Relaxed structures: RuAg2Zn5

One point defect at a time was put into RuAg2Zn5: Ru vacancy; Ag vacancy. The perfect cell has 32 atoms. Its lattice was held, and the atoms relaxed.

RuAg2Zn5 (Fmmm), relaxed in r2SCAN:
{"group": "Fmmm", "cell": {"a": 5.524, "b": 5.526, "c": 15.195}, "sites": [["Ag", "8i", 0, 0, 0.2415], ["Ru", "4a", 0, 0, 0], ["Zn", "4b", 0, 0, 0.5], ["Zn", "16j", 0.25, 0.25, 0.1175]]}

RuAg2Zn5 (Fmmm), relaxed in PBEsol:
{"group": "Fmmm", "cell": {"a": 5.482, "b": 5.483, "c": 15.142}, "sites": [["Ag", "8i", 0, 0, 0.2419], ["Ru", "4a", 0, 0, 0], ["Zn", "4b", 0, 0, 0.5], ["Zn", "16j", 0.25, 0.25, 0.1184]]}

A neutral Ru vacancy in RuAg2Zn5 (Fmmm), 32-atom cell, relaxed in r2SCAN:
{"group": "C2/m", "cell": {"a": 11.052, "b": 11.049, "c": 8.084, "beta": 109.99}, "sites": [["Ag", "4i", 0.1166, 0, 0.4682], ["Ag", "4i", 0.1209, 0.5, 0.4821], ["Ag", "8j", 0.1283, 0.2496, 0.5129], ["Ru", "2b", 0, 0.5, 0], ["Ru", "4e", 0.25, 0.25, 0], ["Zn", "4g", 0, 0.2562, 0], ["Zn", "4i", 0.2439, 0.5, 0.9981], ["Zn", "8j", 0.0658, 0.3746, 0.763], ["Zn", "8j", 0.0683, 0.1229, 0.7713], ["Zn", "8j", 0.1807, 0.1241, 0.2283], ["Zn", "8j", 0.1862, 0.3761, 0.2372]]}

A neutral Ru vacancy in RuAg2Zn5 (Fmmm), 32-atom cell, relaxed in PBEsol:
{"group": "P-1", "cell": {"a": 7.753, "b": 7.753, "c": 8.052, "alpha": 76.07, "beta": 76.06, "gamma": 89.99}, "sites": [["Ag", "2i", 0.1172, 0.1172, 0.5294], ["Ag", "2i", 0.1215, 0.6223, 0.5123], ["Ag", "2i", 0.3777, 0.8785, 0.4877], ["Ag", "2i", 0.3789, 0.3789, 0.4828], ["Ru", "1c", 0, 0.5, 0], ["Ru", "1d", 0.5, 0, 0], ["Ru", "1e", 0.5, 0.5, 0], ["Zn", "2i", 0.0554, 0.8093, 0.7692], ["Zn", "2i", 0.0573, 0.3055, 0.7696], ["Zn", "2i", 0.1895, 0.4377, 0.2387], ["Zn", "2i", 0.1907, 0.9446, 0.2308], ["Zn", "2i", 0.2551, 0.2551, 0.9986], ["Zn", "2i", 0.2553, 0.7447, 0], ["Zn", "2i", 0.3055, 0.0573, 0.7696], ["Zn", "2i", 0.309, 0.5597, 0.7616], ["Zn", "2i", 0.4377, 0.1895, 0.2387], ["Zn", "2i", 0.4402, 0.691, 0.2384]]}

A neutral Ag vacancy in RuAg2Zn5 (Fmmm), 32-atom cell, relaxed in r2SCAN:
31
Lattice="-7.8138 0.0013 0 -0.0013 7.8138 0 -1.9538 1.9538 -7.5973" pbc="T T T"
Ru -5.951 2.036 -7.579
Zn -7.846 3.944 -7.591
Zn -3.878 3.9 -7.571
Zn -7.81 7.783 -7.571
Zn -3.896 1.942 -5.863
Zn -5.85 7.804 -5.859
Zn -7.828 1.96 -5.756
Zn -5.866 3.922 -5.76
Zn -1.952 3.969 -5.762
Zn -7.877 5.86 -5.764
Zn -3.863 5.867 -5.781
Zn -1.961 7.77 -5.783
Ag -5.812 1.907 -3.932
Ag -2.002 1.98 -3.943
Ag -5.887 5.909 -3.944
Ag -7.879 3.974 -3.681
Ag -3.836 4.05 -3.684
Ag -7.961 7.741 -3.683
Ag -3.745 7.653 -3.677
Zn -3.924 1.947 -1.86
Zn -5.854 7.832 -1.864
Zn -7.795 1.949 -1.829
Zn -5.856 3.89 -1.826
Zn -1.959 3.882 -1.789
Zn -7.79 5.867 -1.785
Zn -3.926 5.863 -1.709
Zn -1.957 7.832 -1.705
Ru -3.889 3.83 -0.023
Ru -0.019 3.92 -0.025
Zn -1.949 5.857 -0.011
Ru -7.729 7.802 -0.024

A neutral Ag vacancy in RuAg2Zn5 (Fmmm), 32-atom cell, relaxed in PBEsol:
31
Lattice="-7.7534 0.001 0.0002 -0.001 7.7534 -0.0002 -1.9383 1.9389 -7.5712" pbc="T T T"
Ru -5.876 1.996 -7.554
Zn -7.77 3.897 -7.57
Zn -3.862 3.877 -7.551
Zn -7.755 7.738 -7.551
Zn -3.865 1.931 -5.806
Zn -3.831 5.821 -5.758
Zn -5.808 7.743 -5.805
Zn -1.944 7.709 -5.759
Zn -7.765 1.943 -5.734
Zn -5.818 3.889 -5.736
Zn -1.938 3.936 -5.723
Zn -7.813 5.816 -5.725
Ag -5.786 1.91 -3.906
Ag -1.965 1.95 -3.917
Ag -5.827 5.843 -3.918
Ag -7.835 3.96 -3.67
Ag -3.791 3.999 -3.681
Ag -3.742 7.619 -3.681
Ag -7.878 7.667 -3.681
Zn -7.738 1.934 -1.85
Zn -3.891 1.932 -1.859
Zn -5.81 7.768 -1.862
Zn -5.811 3.862 -1.848
Zn -1.945 3.865 -1.777
Zn -7.742 5.822 -1.775
Zn -3.889 5.818 -1.738
Zn -1.942 7.765 -1.736
Ru -7.693 0.019 -0.02
Ru -3.892 3.822 -0.02
Ru -7.742 3.862 -0.02
Zn -1.934 5.811 0.001
